Relaxed structures: Ge7Si3

In Ge7Si3, one Si atom in 9 (site 1 of 3) was replaced by B, Al or P. All runs used one cell of 30 atoms, in which the atoms and the lattice relaxed.

B substituting for Si (site 1 of 3) in Ge7Si3 (Cm), 1 in 9, relaxed in r2SCAN:
30
Lattice="6.508 5.8642 0.0136 -6.508 5.8642 -0.0136 -4.7156 0 8.3617" pbc="T T T"
Ge 0.059 3.909 0.029
Ge -0.057 7.855 0.034
Ge -0.057 11.693 0.034
Ge 2.514 3.909 0.161
Ge -4.139 5.852 0.36
Ge 2.369 7.831 0.374
Ge 2.999 5.829 1.622
Ge -3.509 7.854 1.608
Ge -3.472 3.909 1.667
Si -1.11 3.909 2.135
Si -7.689 5.89 2.143
Si -1.181 7.793 2.157
Si -0.625 9.774 3.326
Si -0.599 1.97 3.387
Si -0.599 5.849 3.387
Ge -4.771 3.909 3.743
Ge 1.77 5.86 3.738
Ge -4.738 7.823 3.725
Ge -4.075 1.963 5.031
Ge -4.075 5.856 5.031
Ge -4.187 9.774 5.07
Ge -1.769 9.774 5.443
Ge -1.673 2.155 5.555
Ge -1.673 5.664 5.555
Si -7.688 5.911 6.64
B -1.168 3.909 6.667
Si -1.18 7.772 6.653
Ge -5.354 1.956 7.116
Ge -5.354 5.863 7.116
Ge -5.604 9.774 7.09

B substituting for Si (site 1 of 3) in Ge7Si3 (Cm), 1 in 9, relaxed in PBEsol:
30
Lattice="6.5027 5.8555 0.0149 -6.5027 5.8555 -0.0149 -4.7102 0 8.3537" pbc="T T T"
Ge 0.064 3.904 0.031
Ge -0.058 7.847 0.037
Ge -0.058 11.672 0.037
Ge 2.518 3.904 0.149
Ge -4.135 5.841 0.356
Ge 2.367 7.822 0.371
Ge 2.997 5.818 1.616
Ge -3.506 7.845 1.601
Ge -3.461 3.904 1.668
Si -1.101 3.904 2.137
Si -7.684 5.884 2.143
Si -1.181 7.779 2.158
Si -0.628 9.759 3.319
Si -0.599 1.966 3.39
Si -0.599 5.841 3.39
Ge -4.77 3.904 3.738
Ge 1.769 5.851 3.733
Ge -4.733 7.812 3.718
Ge -4.066 1.959 5.026
Ge -4.066 5.849 5.026
Ge -4.186 9.759 5.073
Ge -1.767 9.759 5.437
Ge -1.667 2.161 5.555
Ge -1.667 5.646 5.555
Si -7.682 5.906 6.627
Si -1.179 7.757 6.642
B -1.167 3.904 6.658
Ge -5.35 1.953 7.109
Ge -5.35 5.855 7.109
Ge -5.611 9.759 7.085

Al substituting for Si (site 1 of 3) in Ge7Si3 (Cm), 1 in 9, relaxed in r2SCAN:
30
Lattice="6.5842 5.9384 0.0117 -6.5842 5.9384 -0.0117 -4.7734 0 8.4613" pbc="T T T"
Ge -6.57 5.93 0.028
Ge 0.015 7.927 0.04
Ge -0.028 3.959 0.076
Ge 2.394 3.959 0.423
Ge -4.147 5.959 0.383
Ge 2.438 7.898 0.395
Ge -3.553 3.959 1.681
Ge 3.044 5.923 1.722
Ge -3.54 7.933 1.71
Si -7.75 5.925 2.133
Si -1.165 7.931 2.145
Si -1.205 3.959 2.174
Si -0.628 1.964 3.35
Si -0.628 5.953 3.35
Si -0.591 9.897 3.363
Ge -4.811 3.959 3.793
Ge 1.74 5.934 3.803
Ge -4.844 7.922 3.791
Ge -4.19 1.963 5.082
Ge -4.19 5.955 5.082
Ge -4.168 9.897 5.088
Ge -1.775 1.943 5.463
Ge -1.775 5.975 5.463
Ge -1.744 9.897 5.486
Al -1.191 3.959 6.737
Si -7.771 5.937 6.723
Si -1.187 7.919 6.734
Ge -5.415 1.979 7.216
Ge -5.415 5.939 7.216
Ge -5.381 9.897 7.21

Al substituting for Si (site 1 of 3) in Ge7Si3 (Cm), 1 in 9, relaxed in PBEsol:
30
Lattice="6.5796 5.9327 0.013 -6.5796 5.9327 -0.013 -4.7684 0 8.4549" pbc="T T T"
Ge -6.563 5.924 0.028
Ge 0.016 7.919 0.042
Ge -0.029 3.955 0.082
Ge 2.394 3.955 0.422
Ge -4.141 5.955 0.381
Ge 2.439 7.888 0.394
Ge -3.551 3.955 1.678
Ge 3.046 5.916 1.723
Ge -3.533 7.927 1.71
Si -7.741 5.918 2.132
Si -1.162 7.925 2.145
Si -1.206 3.955 2.176
Si -0.629 1.962 3.344
Si -0.629 5.948 3.344
Si -0.588 9.888 3.361
Ge -4.806 3.955 3.79
Ge 1.736 5.928 3.8
Ge -4.844 7.915 3.787
Ge -4.188 1.96 5.08
Ge -4.188 5.95 5.08
Ge -4.164 9.888 5.083
Ge -1.773 1.94 5.456
Ge -1.773 5.971 5.456
Ge -1.74 9.888 5.48
Al -1.191 3.955 6.728
Si -7.764 5.931 6.715
Si -1.185 7.912 6.728
Ge -5.412 1.978 7.213
Ge -5.412 5.933 7.213
Ge -5.378 9.888 7.205

P substituting for Si (site 1 of 3) in Ge7Si3 (Cm), 1 in 9, relaxed in r2SCAN:
30
Lattice="6.5512 5.9525 0.0013 -6.5512 5.9525 -0.0013 -4.7629 0 8.4178" pbc="T T T"
Ge -0.015 3.968 0.033
Ge -0.042 0.013 0.064
Ge -0.042 7.923 0.064
Ge 2.417 3.968 0.392
Ge -4.155 5.936 0.374
Ge 2.396 7.954 0.376
Ge -3.517 3.968 1.674
Ge 3.036 5.972 1.659
Ge -3.515 7.917 1.657
Si -1.157 3.968 2.154
Si -7.729 5.959 2.177
Si -1.177 7.93 2.178
Si -0.595 1.995 3.346
Si -0.595 5.941 3.346
Si -0.62 9.921 3.347
Ge -4.802 3.968 3.762
Ge 1.769 5.954 3.761
Ge -4.782 7.935 3.76
Ge -4.19 9.921 5.043
Ge -4.18 1.995 5.055
Ge -4.18 5.941 5.055
Ge -1.754 1.963 5.462
Ge -1.754 5.973 5.462
Ge -1.768 9.921 5.461
P -1.193 3.968 6.705
Si -7.744 5.943 6.714
Si -1.192 7.946 6.715
Ge -5.4 1.985 7.173
Ge -5.4 5.951 7.173
Ge -5.394 9.921 7.186

P substituting for Si (site 1 of 3) in Ge7Si3 (Cm), 1 in 9, relaxed in PBEsol:
30
Lattice="6.5486 5.9497 0.0009 -6.5486 5.9497 -0.0009 -4.7614 0 8.4136" pbc="T T T"
Ge -0.015 3.966 0.034
Ge -0.045 0.015 0.069
Ge -0.045 7.918 0.069
Ge 2.42 3.966 0.388
Ge -4.154 5.93 0.372
Ge 2.394 7.952 0.372
Ge -3.511 3.966 1.673
Ge 3.037 5.971 1.654
Ge -3.512 7.912 1.653
Si -1.153 3.966 2.155
Si -7.726 5.958 2.182
Si -1.177 7.925 2.183
Si -0.594 1.996 3.346
Si -0.594 5.937 3.346
Si -0.623 9.916 3.343
Ge -4.802 3.966 3.758
Ge 1.77 5.951 3.756
Ge -4.779 7.932 3.755
Ge -4.192 9.916 5.042
Ge -4.179 1.995 5.053
Ge -4.179 5.938 5.053
Ge -1.753 1.968 5.458
Ge -1.753 5.965 5.458
Ge -1.769 9.916 5.456
P -1.193 3.966 6.698
Si -7.742 5.941 6.708
Si -1.193 7.942 6.709
Ge -5.4 1.984 7.171
Ge -5.4 5.949 7.171
Ge -5.396 9.916 7.188
